Relaxed structures from a DFT study of interstitial Zn in Si3N4 (P31c)

They can include metastable forms and reference structures, such as a clean host or a free molecule. Learned potentials proposed many of the starting structures, and made any amorphous part.

A periodic cell (N48Si36Zn, charge -4), relaxed in r2SCAN:
85
Lattice="3.8763 -6.7139 5.6197 -7.7525 0 5.6197 -3.8763 -6.7139 -5.6197" pbc="T T T"
N -3.872 -6.667 -3.958
N -2.738 -8.882 -2.652
N -6.353 -6.672 -2.609
N -2.731 -4.489 -2.606
N -1.328 -6.538 -1.579
N -1.142 -2.494 -1.367
N -1.757 -11.114 -1.259
N -8.781 -6.439 -1.318
Si -2.682 -5.637 -1.281
N -5.587 -4.435 -1.291
N -5.056 -9.4 -1.237
Si -3.586 -8.439 -1.176
N -3.99 -6.77 -1.202
Si -5.58 -6.17 -1.161
Si -8.077 -7.42 -0.05
Si -1.321 -9.933 -0.028
Si -6.265 -9.664 0
Zn -0.234 -6.876 0.018
Si -5.076 -3.328 -0.026
N -2.909 -4.677 0.128
Si -1.964 -3.129 0.097
N -2.673 -8.855 0.208
N -6.408 -6.84 0.171
Si 0.017 -4.456 0.495
N -1.188 -10.826 1.492
N -5.613 -9.083 1.525
N -8.753 -7.021 1.485
N -5.059 -4.152 1.52
Si 0.313 -11.676 1.603
Si -2.586 -7.88 1.649
Si -10.292 -7.768 1.646
Si -5.577 -7.351 1.606
N -3.95 -6.791 1.625
Si -3.606 -5.1 1.627
N -1.745 -2.258 1.653
Si -1.618 -0.555 1.653
N -1.146 -7.088 1.767
N -3.885 -11.227 2.448
N -0.004 -4.517 2.492
N -7.763 -4.494 2.55
Si -4.109 -12.898 2.786
Si -2.31 -10.594 2.78
Si -5.206 -10.17 2.807
Si -0.215 -6.269 2.841
Si -8.015 -6.198 2.805
Si -6.166 -3.876 2.811
Si 1.602 -3.832 2.816
Si -9.118 -3.439 2.815
Si -1.385 -3.44 2.841
N -6.459 -11.337 3.026
N -2.712 -8.944 3.002
N -6.353 -6.731 2.991
N 1.467 -6.697 2.983
N -2.615 -4.651 2.996
N -6.486 -2.169 3.002
N -5.422 -4.492 4.24
N -4.99 -9.386 4.339
Si -3.515 -8.482 4.446
N -3.759 -6.784 4.362
N -0.927 -6.399 4.422
Si -5.42 -6.223 4.389
Si 2.247 -6.123 4.429
Si -2.495 -5.648 4.437
Si -7.409 -1.625 4.379
Si -6.405 -12.29 4.462
N -7.746 -9.021 5.222
N 0.158 -9.023 5.344
N -3.975 -2.385 5.322
Si -6.213 -9.534 5.594
Si -0.128 -7.359 5.627
N -5.993 -6.941 5.749
Si -5.563 -3.454 5.696
N -6.402 -1.837 5.733
N -6.479 -11.301 5.844
N -2.527 -8.872 5.8
N 1.475 -6.735 5.834
N -2.636 -4.654 5.836
N -5.51 -9.074 7.141
N -0.964 -7.084 7.141
Si -2.482 -7.896 7.23
Si -5.415 -7.348 7.227
N -4.948 -4.122 7.243
N -3.769 -6.768 7.3
Si -3.51 -5.063 7.27
N -3.872 -6.651 10.034

A periodic cell (N96Si72Zn, charge -4), relaxed in r2SCAN:
169
Lattice="0 13.4278 0 11.6288 6.7139 0 -3.8763 6.7139 -11.2395" pbc="T T T"
Si -1.358 16.894 -11.215
Si 1.57 17.263 -11.237
Si 7.549 19.631 -11.196
Si 5.453 23.979 -11.207
N 1.435 20.117 -11.06
N -2.672 8.885 -11.041
N 1.261 11.333 -11.042
N -2.433 13.432 -11.011
N 5.313 13.425 -11.019
N 1.213 15.577 -11.012
N -2.628 18.059 -11.013
N 5.123 18.06 -11.024
N 5.073 22.297 -11.015
N -1.01 19.856 -9.786
N 2.718 9.348 -9.73
N -1.669 11.15 -9.74
N 2.85 13.152 -9.732
N -1.153 16.078 -9.688
N 6.56 16.056 -9.743
N 2.192 17.845 -9.716
N 6.735 19.841 -9.673
N 6.062 24.566 -9.686
Si 1.331 12.321 -9.617
Si -1.609 12.873 -9.589
Si 6.132 12.877 -9.583
N 0.02 13.452 -9.6
N 7.76 13.474 -9.597
Si 0.323 15.157 -9.578
Si 8.054 15.186 -9.616
Si 5.195 19.035 -9.587
Si -2.538 19.069 -9.573
Si 2.234 19.582 -9.611
N 3.874 20.154 -9.619
Si 4.186 21.855 -9.584
N 3.872 15.684 -8.781
N 7.752 22.39 -8.757
N -0.015 8.986 -8.742
Si -0.263 7.275 -8.448
Si 1.581 9.606 -8.43
Si -1.368 10.04 -8.429
Si 3.633 14.006 -8.439
Si -2.316 16.345 -8.413
Si 5.445 16.317 -8.434
Si 2.543 16.736 -8.418
Si 7.549 20.707 -8.407
Si 6.41 23.431 -8.41
N 1.412 20.188 -8.254
N -2.729 8.979 -8.237
N 1.243 11.319 -8.243
N -2.432 13.492 -8.219
N 5.263 13.467 -8.231
N 1.264 15.582 -8.213
N -2.734 18.014 -8.233
N 5.11 18 -8.227
N 5.155 22.247 -8.22
N -1.316 6.942 -7.203
N 2.313 8.996 -6.996
N -1.146 10.968 -6.988
N 6.556 10.805 -6.879
Si 0.333 11.849 -6.852
N 2.842 13.761 -6.917
Si 8.949 14.547 -6.894
N 6.034 15.742 -6.9
N -1.733 15.79 -6.884
N 2.778 17.515 -6.891
N 3.978 20.124 -6.871
N 6.786 20.444 -6.874
Si 2.32 7.26 -6.832
Si 8.038 11.743 -6.771
N 7.637 13.416 -6.815
N -0.001 13.537 -6.826
Si 6.04 14.002 -6.77
Si -1.631 14.073 -6.779
Si 1.337 14.621 -6.762
Si 4.246 18.432 -6.774
Si 5.246 21.253 -6.784
N 0.018 17.895 -6.013
N 3.767 11.102 -5.887
N 7.907 17.867 -5.89
Zn -0.242 6.606 -5.592
Si 5.357 10.526 -5.623
Si 3.539 12.78 -5.632
Si 6.548 16.855 -5.631
Si -1.306 16.978 -5.641
Si 1.543 17.368 -5.632
Si 7.612 19.528 -5.618
N 1.748 6.54 -5.47
Si 2.192 10.02 -5.528
N 1.348 11.633 -5.501
N 8.728 15.511 -5.487
Si 9.661 17.059 -5.514
N 5.13 8.819 -5.39
N 8.951 11.319 -5.388
N 5.207 13.359 -5.416
N 1.276 15.602 -5.372
N 5.226 18.03 -5.417
N 9.204 20.182 -5.386
Si 0.013 9.025 -5.101
N -1.156 2.67 -4.093
N 6.012 11.103 -4.084
N 2.85 13.164 -4.056
N 6.58 16.037 -4.069
N 2.225 17.824 -4.059
N 6.793 19.817 -4.079
Si 2.328 6.128 -3.995
Si 4.241 8.405 -3.966
N 2.809 9.35 -3.98
Si 9.043 12.31 -3.963
Si 1.307 12.399 -3.981
Si 6.068 12.832 -4.004
N 7.684 13.399 -3.967
Si 8.032 15.087 -3.993
Si 0.322 15.2 -3.994
N 9.872 17.928 -3.954
Si 5.265 19.013 -3.987
Si 9.994 19.628 -3.959
N 3.975 6.704 -3.91
N -0.012 13.505 -3.942
N -1.144 6.386 -3.841
N 0.001 8.965 -3.086
N 7.751 8.962 -3.12
N 3.885 15.685 -3.091
Si -0.224 7.21 -2.763
Si 7.54 7.283 -2.811
Si 1.615 9.639 -2.789
Si 9.325 9.618 -2.83
Si 6.41 10.006 -2.812
Si 3.665 14.004 -2.815
Si 5.456 16.333 -2.813
Si 2.529 16.713 -2.811
Si 10.241 16.749 -2.77
N 1.458 6.761 -2.601
N 5.16 8.831 -2.568
N 1.189 11.323 -2.612
N 8.892 11.268 -2.583
N 5.293 13.457 -2.594
N 1.244 15.573 -2.58
N 8.988 15.556 -2.6
N 5.119 18.016 -2.584
N 9.184 20.23 -2.564
N 2.73 4.115 -1.279
N 6.738 7.03 -1.272
N 9.949 9.064 -1.28
N 6.584 10.824 -1.268
N 2.848 13.753 -1.293
N 6.075 15.752 -1.282
Si 4.202 5.033 -1.183
Si 2.253 7.314 -1.17
Si 10.009 7.335 -1.156
Si 5.209 7.849 -1.157
N 2.168 9.053 -1.237
Si 0.319 11.746 -1.161
Si 8.057 11.738 -1.168
N 0.004 13.449 -1.152
N 7.77 13.445 -1.172
N 10.647 13.821 -1.182
Si 6.139 14.017 -1.19
Si 1.32 14.573 -1.175
Si 9.086 14.572 -1.167
N 10.483 17.522 -1.226
N 3.887 6.734 -1.145
N 0.002 4.516 -0.305
N 3.876 11.192 -0.335
N 7.766 17.922 -0.312
Si 1.579 3.857 -0.013
Si 7.549 6.181 -0.003
Si 10.274 10.192 -0.011
Si 3.666 12.884 -0.041
Si 6.413 16.881 -0.012

A periodic cell (N48Si36Zn, charge -3, atomic moments summing to 0.5 μB), relaxed in r2SCAN:
85
Lattice="3.8763 -6.7139 5.6197 -7.7525 0 5.6197 -3.8763 -6.7139 -5.6197" pbc="T T T"
N -3.859 -6.841 -3.96
N -2.685 -8.979 -2.586
N -6.311 -6.745 -2.572
N -2.605 -4.836 -2.619
N -5.048 -9.397 -1.27
N -1.047 -6.467 -1.261
N -8.738 -6.399 -1.268
N -1.64 -11.079 -1.228
Si -3.567 -8.508 -1.169
N -5.591 -4.453 -1.183
N -1.14 -2.622 -1.198
N -3.899 -6.803 -1.128
Si -5.518 -6.168 -1.142
Si -2.585 -5.681 -1.132
Si -6.186 -9.607 0.012
Si -7.993 -7.288 0.008
Si -5.263 -3.295 0.041
Si -2.309 -2.911 0.044
Si -1.37 -10.033 0.088
Si -0.285 -7.254 0.075
N -6.371 -6.762 0.235
N -2.736 -4.588 0.205
N -2.684 -8.9 0.251
N -1.222 -11.149 1.402
N -1.296 -6.832 1.408
N -5.604 -9.023 1.546
N -8.79 -7.069 1.548
Si 0.315 -11.857 1.609
Si -2.685 -7.808 1.62
N -3.995 -6.679 1.641
N -5.089 -4.079 1.585
N -1.697 -2.377 1.579
Si -10.299 -7.938 1.687
Si -5.583 -7.291 1.673
Si -3.614 -5.014 1.656
Si -1.624 -0.635 1.66
N -0.041 -4.629 2.535
N -3.744 -11.146 2.554
N -7.856 -4.425 2.556
Si -4.034 -12.814 2.824
Si -2.013 -10.334 2.847
Si -5.088 -10.109 2.829
Si -0.17 -6.502 2.84
Si -8.059 -6.12 2.825
Si 1.549 -4.032 2.824
Si -6.266 -3.814 2.833
Si -1.336 -3.546 2.825
Si -9.326 -3.365 2.858
N -6.421 -11.294 3.033
Zn -0.088 -8.885 2.997
N -3.029 -8.773 2.99
N -6.403 -6.663 3.044
N 1.686 -6.357 2.984
N -2.692 -4.612 3.049
N -6.541 -2.113 3.048
N -5.109 -9.311 4.391
N -1.06 -6.384 4.43
N -5.619 -4.389 4.357
Si -6.37 -12.279 4.458
Si -3.661 -8.372 4.499
N -3.948 -6.666 4.512
Si -5.577 -6.113 4.472
Si 2.339 -6.077 4.518
Si -2.585 -5.59 4.477
Si -7.425 -1.698 4.482
N -3.883 -2.253 5.287
N -0.019 -8.963 5.428
N -7.776 -8.96 5.501
Si -5.218 -3.295 5.635
Si -6.179 -9.598 5.693
Si -0.221 -7.252 5.655
N -2.629 -8.798 5.83
N 1.453 -6.807 5.819
N -6.481 -11.305 5.869
N -6.382 -6.706 5.87
N -2.67 -4.561 5.854
N -6.488 -2.15 5.85
N -5.371 -8.959 7.093
N -0.991 -7.005 7.2
N -5.003 -4.093 7.159
Si -2.533 -7.818 7.276
Si -5.459 -7.233 7.269
N -3.807 -6.678 7.264
Si -3.517 -4.987 7.297
N -3.796 -6.698 10.136

A periodic cell (N48Si36Zn, charge +2), relaxed in HSE06:
85
Lattice="3.8763 -6.7139 5.6197 -7.7525 0 5.6197 -3.8763 -6.7139 -5.6197" pbc="T T T"
N -3.869 -6.712 -3.977
N -2.621 -8.869 -2.575
N -6.326 -6.697 -2.594
N -2.613 -4.616 -2.603
N -1.698 -11.127 -1.284
N -5.023 -9.346 -1.273
N -8.782 -6.393 -1.274
N -1.036 -6.397 -1.283
N -5.555 -4.402 -1.284
N -1.169 -2.611 -1.284
Si -3.564 -8.413 -1.165
N -3.876 -6.719 -1.168
Si -5.503 -6.132 -1.176
Si -2.574 -5.585 -1.164
Si -1.377 -10.006 -0.011
Si -6.197 -9.614 -0.028
Si -7.963 -7.276 -0.028
Si -0.226 -7.239 -0.012
Si -5.224 -3.279 0.003
Si -2.306 -2.886 0.003
N -2.628 -8.833 0.214
N -6.332 -6.739 0.211
N -2.671 -4.576 0.219
N -1.128 -10.765 1.526
N -1.008 -7.076 1.525
N -5.047 -4.114 1.532
N -1.671 -2.314 1.532
Si 0.317 -11.723 1.641
N -5.715 -9.026 1.593
Si -10.339 -7.856 1.634
Si -2.56 -7.848 1.642
Si -5.512 -7.264 1.635
N -8.712 -7.151 1.593
N -3.879 -6.726 1.642
Si -3.568 -5.015 1.638
Si -1.631 -0.584 1.638
N -3.853 -11.205 2.47
N -0.027 -4.494 2.47
N -7.756 -4.449 2.471
Si -4.088 -12.891 2.804
Si -2.288 -10.539 2.81
Si -5.166 -10.174 2.815
Si -0.232 -6.183 2.808
Si -7.991 -6.103 2.816
Si 1.521 -3.871 2.816
Si -6.179 -3.809 2.805
Si -9.117 -3.427 2.81
Si -1.37 -3.447 2.804
N -6.519 -11.264 3.045
Zn -7.758 -8.964 2.957
N -2.694 -8.863 3.017
N -6.371 -6.726 3.044
N 1.423 -6.669 3.017
N -2.638 -4.607 3.026
N -6.549 -2.13 3.027
N -5.025 -9.337 4.337
N -1.035 -6.423 4.335
N -5.583 -4.41 4.348
Si -2.56 -5.602 4.443
Si -7.449 -1.7 4.444
Si -6.442 -12.309 4.455
Si -3.551 -8.412 4.456
N -3.883 -6.717 4.452
Si 2.241 -6.152 4.456
Si -5.505 -6.139 4.455
N -7.756 -8.955 5.096
N -0.002 -8.955 5.322
N -3.877 -2.24 5.258
Si -6.157 -9.618 5.609
Si -0.229 -7.271 5.622
Si -5.226 -3.259 5.593
N -6.546 -11.288 5.833
N -2.628 -8.831 5.839
N -6.338 -6.741 5.833
N 1.417 -6.741 5.839
N -2.67 -4.582 5.831
N -6.508 -2.115 5.83
N -5.623 -9.024 7.145
N -1.041 -7.007 7.151
N -4.959 -3.969 7.215
Si -2.561 -7.836 7.258
Si -5.518 -7.293 7.261
N -3.887 -6.71 7.262
Si -3.536 -5.028 7.254
N -3.877 -6.711 10.071

A periodic cell (N48Si36Zn, charge +1, net moment 1 μB), relaxed in HSE06:
85
Lattice="3.8763 -6.7139 5.6197 -7.7525 0 5.6197 -3.8763 -6.7139 -5.6197" pbc="T T T"
N -3.886 -6.713 -3.981
N -2.663 -8.862 -2.607
N -6.33 -6.699 -2.598
N -2.617 -4.61 -2.601
N -1.691 -11.112 -1.286
N -5.038 -9.335 -1.287
N -8.784 -6.411 -1.287
N -1.026 -6.413 -1.286
N -5.558 -4.407 -1.281
N -1.163 -2.612 -1.28
Si -3.569 -8.419 -1.176
N -3.875 -6.72 -1.172
Si -5.507 -6.139 -1.178
Si -2.566 -5.592 -1.171
Si -1.38 -10.01 0.019
Si -6.177 -9.606 -0.01
Si -7.979 -7.263 -0.01
Si -0.228 -7.234 0.019
Si -5.224 -3.278 -0.005
Si -2.308 -2.887 -0.005
N -2.628 -8.828 0.207
N -6.334 -6.741 0.207
N -2.67 -4.577 0.21
N -1.151 -10.804 1.537
N -5.528 -9.029 1.518
N -8.803 -6.988 1.518
N -1.03 -7.035 1.537
N -5.038 -4.099 1.525
N -1.69 -2.315 1.525
Si 0.318 -11.731 1.64
Si -10.333 -7.833 1.619
Si -2.568 -7.844 1.64
Si -5.494 -7.282 1.619
N -3.872 -6.712 1.639
Si -3.564 -5.009 1.634
Si -1.639 -0.584 1.634
N -3.858 -11.21 2.49
N -7.75 -4.451 2.49
N -0.028 -4.488 2.49
Si -4.095 -12.893 2.802
Si -2.297 -10.546 2.816
Si -5.182 -10.17 2.794
Si -0.234 -6.171 2.816
Si -7.988 -6.118 2.794
Si 1.534 -3.861 2.794
Si -6.173 -3.815 2.802
Si -9.105 -3.432 2.817
Si -1.367 -3.44 2.802
N -6.505 -11.304 3.013
N -2.686 -8.862 3.019
N -6.345 -6.696 3.013
N 1.42 -6.676 3.018
N -2.638 -4.602 3.022
N -6.544 -2.134 3.022
Zn -7.755 -8.955 3.141
N -5.042 -9.338 4.334
N -1.039 -6.417 4.339
N -5.567 -4.403 4.332
Si -6.435 -12.311 4.443
Si -3.561 -8.415 4.449
N -3.884 -6.717 4.449
Si -5.508 -6.133 4.443
Si 2.244 -6.142 4.449
Si -2.565 -5.595 4.442
Si -7.44 -1.701 4.442
N -7.755 -8.954 5.289
N -0.002 -8.954 5.306
N -3.878 -2.241 5.332
Si -6.152 -9.619 5.639
Si -0.228 -7.271 5.615
Si -5.232 -3.281 5.609
N -6.552 -11.291 5.827
N -2.63 -8.833 5.829
N -6.333 -6.743 5.827
N 1.417 -6.739 5.829
N -2.673 -4.578 5.827
N -6.505 -2.116 5.827
N -1.032 -7.021 7.145
N -5.057 -4.132 7.138
N -5.578 -9.023 7.157
Si -3.561 -5.034 7.239
Si -2.557 -7.843 7.254
Si -5.51 -7.288 7.259
N -3.877 -6.724 7.258
N -3.877 -6.712 10.068

A periodic cell (N48Si36Zn), relaxed in HSE06:
85
Lattice="3.8763 -6.7139 5.6197 -7.7525 0 5.6197 -3.8763 -6.7139 -5.6197" pbc="T T T"
N -3.901 -6.709 -3.985
N -2.74 -8.855 -2.631
N -6.341 -6.692 -2.6
N -2.626 -4.604 -2.601
N -1.688 -11.109 -1.276
N -5.052 -9.328 -1.287
N -8.783 -6.428 -1.286
N -1.026 -6.417 -1.277
N -5.566 -4.405 -1.279
N -1.16 -2.62 -1.278
Si -3.581 -8.416 -1.176
N -3.882 -6.714 -1.17
Si -5.514 -6.138 -1.179
Si -2.563 -5.594 -1.175
Si -1.366 -10.002 0.031
Si -6.17 -9.601 0.003
Si -7.986 -7.258 0.003
Si -0.229 -7.249 0.031
Si -5.222 -3.278 -0.009
Si -2.309 -2.886 -0.008
N -2.623 -8.818 0.2
N -6.335 -6.742 0.207
N -2.671 -4.573 0.205
N -1.177 -10.835 1.542
N -5.441 -9.023 1.483
N -1.043 -6.996 1.542
N -8.852 -6.917 1.483
N -5.031 -4.091 1.523
N -1.7 -2.313 1.523
Si 0.31 -11.732 1.637
Si -10.341 -7.819 1.617
Si -2.564 -7.836 1.636
Si -5.479 -7.282 1.616
N -3.862 -6.7 1.635
Si -3.556 -5.003 1.634
Si -1.648 -0.58 1.634
N -3.877 -11.199 2.508
N -7.751 -4.473 2.507
N -0.01 -4.477 2.507
Si -4.111 -12.882 2.803
Si -2.313 -10.548 2.816
Si -5.223 -10.156 2.798
Si -7.98 -6.16 2.797
Si -0.228 -6.156 2.817
Si -6.176 -3.834 2.802
Si 1.567 -3.833 2.798
Si -9.096 -3.443 2.816
Si -1.35 -3.433 2.803
N -6.473 -11.376 2.988
Zn -7.754 -8.955 3.029
N -2.675 -8.856 3.018
N 1.419 -6.688 3.018
N -6.299 -6.634 2.989
N -2.628 -4.596 3.021
N -6.543 -2.146 3.02
N -5.046 -9.336 4.344
N -1.034 -6.409 4.342
N -5.553 -4.394 4.332
Si -6.432 -12.323 4.443
Si -3.564 -8.417 4.445
Si -5.5 -6.124 4.444
Si 2.244 -6.138 4.444
Si -2.56 -5.588 4.442
Si -7.437 -1.709 4.441
N -3.875 -6.715 4.45
N -0.002 -8.954 5.294
N -3.879 -2.241 5.371
N -7.754 -8.954 5.45
Si -0.229 -7.271 5.611
Si -5.232 -3.29 5.623
Si -6.165 -9.612 5.651
N -6.562 -11.292 5.82
N -2.626 -8.835 5.824
N -6.328 -6.752 5.82
N 1.414 -6.742 5.824
N -2.673 -4.574 5.828
N -6.503 -2.117 5.828
N -1.029 -7.031 7.143
N -5.096 -4.21 7.103
N -5.539 -9.031 7.161
Si -3.569 -5.048 7.236
Si -2.556 -7.853 7.254
Si -5.506 -7.295 7.256
N -3.873 -6.739 7.255
N -3.879 -6.721 10.069

A periodic cell (N48Si36Zn, charge -1, net moment 1 μB), relaxed in HSE06:
85
Lattice="3.8763 -6.7139 5.6197 -7.7525 0 5.6197 -3.8763 -6.7139 -5.6197" pbc="T T T"
N -3.912 -6.687 -3.996
N -2.909 -8.802 -2.637
N -6.369 -6.646 -2.608
N -2.629 -4.61 -2.608
N -5.079 -9.321 -1.281
N -8.787 -6.449 -1.263
N -1.031 -6.419 -1.283
N -5.587 -4.382 -1.288
N -1.151 -2.641 -1.282
N -1.708 -11.138 -1.235
Si -3.634 -8.386 -1.151
Si -5.542 -6.108 -1.181
Si -2.572 -5.591 -1.175
N -3.912 -6.678 -1.149
Si -1.378 -9.999 0.025
Si -6.16 -9.608 0.016
Si -7.986 -7.279 0.018
Si -0.233 -7.253 0.025
Si -5.211 -3.273 -0.019
Si -2.3 -2.876 -0.007
N -2.61 -8.785 0.188
N -6.355 -6.71 0.209
N -2.66 -4.562 0.199
N -5.353 -8.975 1.415
N -8.833 -6.969 1.52
N -1.029 -6.978 1.542
N -5.018 -4.085 1.516
N -1.697 -2.302 1.52
Si 0.286 -11.714 1.632
N -1.196 -10.805 1.553
Si -10.362 -7.819 1.629
Si -2.558 -7.815 1.637
Si -5.467 -7.266 1.594
N -3.852 -6.669 1.644
Si -3.53 -4.981 1.64
Si -1.659 -0.568 1.647
N -3.953 -11.138 2.538
N -7.748 -4.48 2.494
N 0.082 -4.442 2.524
Si -4.156 -12.826 2.809
Si -2.369 -10.527 2.811
Si -5.394 -10.077 2.817
Si -7.976 -6.162 2.799
Si -0.191 -6.114 2.808
Si -6.168 -3.841 2.791
Si 1.713 -3.707 2.814
Si -9.099 -3.453 2.811
Si -1.267 -3.412 2.796
N -6.468 -11.51 2.971
N -2.662 -8.826 3.022
N -6.312 -6.676 2.994
N 1.428 -6.713 3.023
N -2.569 -4.583 3.003
N -6.532 -2.162 3.026
Zn -7.751 -9.147 3.059
N -1.015 -6.405 4.329
N -5.553 -4.406 4.312
N -5.004 -9.338 4.39
N -3.859 -6.705 4.444
Si -5.492 -6.139 4.442
Si -2.536 -5.579 4.424
Si -7.432 -1.73 4.449
Si -6.444 -12.363 4.454
Si -3.548 -8.412 4.454
Si 2.235 -6.151 4.452
N 0.007 -8.952 5.284
N -7.754 -8.957 5.416
N -3.876 -2.26 5.394
Si -6.159 -9.613 5.644
Si -0.23 -7.269 5.609
Si -5.226 -3.322 5.629
N -6.572 -11.295 5.814
N -2.599 -8.828 5.83
N -6.329 -6.773 5.81
N 1.407 -6.754 5.832
N -2.644 -4.588 5.821
N -6.495 -2.131 5.835
N -5.103 -4.33 7.032
N -1.025 -7.027 7.143
N -5.562 -9.043 7.17
N -3.871 -6.787 7.239
Si -3.564 -5.098 7.205
Si -2.539 -7.863 7.263
Si -5.507 -7.305 7.253
N -3.893 -6.755 10.087

A periodic cell (N48Si36Zn, charge -2), relaxed in HSE06:
85
Lattice="3.8763 -6.7139 5.6197 -7.7525 0 5.6197 -3.8763 -6.7139 -5.6197" pbc="T T T"
N -3.918 -6.675 -4.001
N -3.08 -8.793 -2.641
N -6.384 -6.623 -2.613
N -2.635 -4.612 -2.61
N -5.109 -9.316 -1.262
N -1.039 -6.42 -1.283
N -5.597 -4.367 -1.294
N -1.146 -2.654 -1.281
N -1.717 -11.147 -1.225
N -8.782 -6.475 -1.243
Si -5.566 -6.088 -1.182
Si -2.582 -5.588 -1.176
Si -3.678 -8.372 -1.121
N -3.936 -6.657 -1.126
Si -1.382 -9.994 0.009
Si -7.985 -7.289 0.038
Si -0.232 -7.264 0.014
Si -5.207 -3.27 -0.024
Si -2.299 -2.866 -0.005
Si -6.149 -9.616 0.051
N -2.594 -8.758 0.176
N -6.366 -6.686 0.219
N -2.654 -4.551 0.193
N -5.259 -8.931 1.369
N -8.831 -6.985 1.547
N -1.015 -6.975 1.534
N -5.008 -4.077 1.517
N -1.709 -2.289 1.519
Si 0.273 -11.706 1.626
N -1.206 -10.789 1.55
Si -2.551 -7.803 1.639
Si -5.443 -7.249 1.583
Si -3.505 -4.958 1.647
Si -1.667 -0.554 1.647
Si -10.371 -7.837 1.657
N -3.833 -6.64 1.652
N -3.985 -11.112 2.538
N -7.744 -4.479 2.491
N 0.11 -4.434 2.508
Si -4.192 -12.792 2.811
Si -2.4 -10.515 2.802
Si -5.512 -10.016 2.817
Si -7.974 -6.158 2.807
Si -0.173 -6.098 2.798
Si -6.161 -3.842 2.794
Si 1.766 -3.635 2.81
Si -9.104 -3.458 2.81
Si -1.21 -3.376 2.8
N -6.425 -11.626 2.962
Zn -7.774 -9.229 2.975
N -2.648 -8.809 3.024
N -6.311 -6.68 2.99
N 1.431 -6.731 3.022
N -2.537 -4.566 3
N -6.523 -2.167 3.036
N -1.001 -6.4 4.321
N -5.543 -4.408 4.31
N -4.99 -9.327 4.408
Si -3.545 -8.406 4.449
N -3.846 -6.691 4.443
Si 2.235 -6.151 4.444
Si -5.485 -6.142 4.442
Si -2.515 -5.563 4.419
Si -6.442 -12.395 4.464
Si -7.426 -1.746 4.464
N 0.009 -8.949 5.273
N -7.755 -8.962 5.376
N -3.871 -2.273 5.447
Si -6.161 -9.614 5.63
Si -0.228 -7.266 5.607
Si -5.218 -3.347 5.658
N -6.577 -11.299 5.809
N -2.593 -8.831 5.827
N -6.328 -6.788 5.8
N 1.406 -6.752 5.825
N -2.614 -4.601 5.837
N -6.494 -2.15 5.855
N -5.091 -4.423 6.999
N -1.021 -7.039 7.143
N -5.579 -9.056 7.171
Si -5.51 -7.315 7.25
N -3.871 -6.831 7.228
Si -3.549 -5.141 7.206
Si -2.53 -7.879 7.265
N -3.898 -6.78 10.106

A periodic cell (N48Si36Zn, charge -3, net moment 1 μB), relaxed in HSE06:
85
Lattice="3.8763 -6.7139 5.6197 -7.7525 0 5.6197 -3.8763 -6.7139 -5.6197" pbc="T T T"
N -3.871 -6.687 -3.957
N -2.718 -8.881 -2.635
N -6.347 -6.682 -2.606
N -2.715 -4.497 -2.614
N -1.242 -6.434 -1.507
N -1.152 -2.512 -1.366
N -1.764 -11.136 -1.255
N -8.777 -6.457 -1.311
Si -2.664 -5.615 -1.267
N -5.577 -4.437 -1.292
N -5.051 -9.399 -1.241
Si -3.579 -8.444 -1.171
N -3.959 -6.768 -1.201
Si -5.56 -6.171 -1.163
Si -1.333 -9.975 -0.019
Si -6.259 -9.658 0.006
Si -8.049 -7.403 -0.037
Zn -0.251 -7.179 -0.041
Si -5.084 -3.329 -0.027
N -2.922 -4.65 0.129
Si -2.05 -3.089 0.067
N -2.652 -8.855 0.209
N -6.389 -6.84 0.176
Si 0.009 -4.377 0.511
N -1.185 -10.844 1.496
N -5.604 -9.081 1.528
N -8.761 -7.025 1.496
N -5.055 -4.144 1.518
Si 0.316 -11.7 1.611
Si -2.578 -7.865 1.645
Si -10.295 -7.789 1.642
Si -5.566 -7.348 1.618
N -3.942 -6.784 1.63
Si -3.607 -5.092 1.632
N -1.73 -2.28 1.629
N -1.14 -7.029 1.708
Si -1.62 -0.567 1.651
N -3.878 -11.228 2.464
N -7.759 -4.473 2.511
N 0.009 -4.51 2.465
Si -4.107 -12.901 2.792
Si -2.305 -10.596 2.786
Si -5.201 -10.174 2.807
Si -0.222 -6.264 2.843
Si -8.004 -6.169 2.793
Si -6.168 -3.861 2.796
Si 1.617 -3.833 2.83
Si -9.116 -3.426 2.791
Si -1.385 -3.445 2.843
N -6.452 -11.35 3.028
N -2.696 -8.933 2.998
N -6.35 -6.715 2.998
N 1.451 -6.706 2.996
N -2.61 -4.654 2.998
N -6.504 -2.162 3
N -5.42 -4.466 4.227
N -4.992 -9.381 4.34
Si -3.512 -8.48 4.444
N -3.786 -6.782 4.386
N -0.942 -6.401 4.413
Si -5.434 -6.194 4.398
Si 2.242 -6.144 4.435
Si -2.51 -5.644 4.442
Si -7.418 -1.64 4.382
Si -6.401 -12.316 4.458
N -7.727 -9.104 5.205
N 0.144 -9.015 5.34
N -3.97 -2.371 5.333
Si -6.193 -9.614 5.591
Si -0.143 -7.351 5.63
Si -5.498 -3.441 5.678
N -2.522 -8.864 5.796
N -6.096 -6.758 5.803
N 1.466 -6.743 5.84
N -2.641 -4.646 5.836
N -6.431 -1.898 5.752
N -6.462 -11.339 5.854
N -5.528 -9.048 7.113
N -0.975 -7.075 7.142
Si -2.497 -7.888 7.229
Si -5.445 -7.315 7.218
N -4.949 -4.108 7.241
N -3.792 -6.762 7.286
Si -3.514 -5.059 7.27
N -3.874 -6.667 10.039
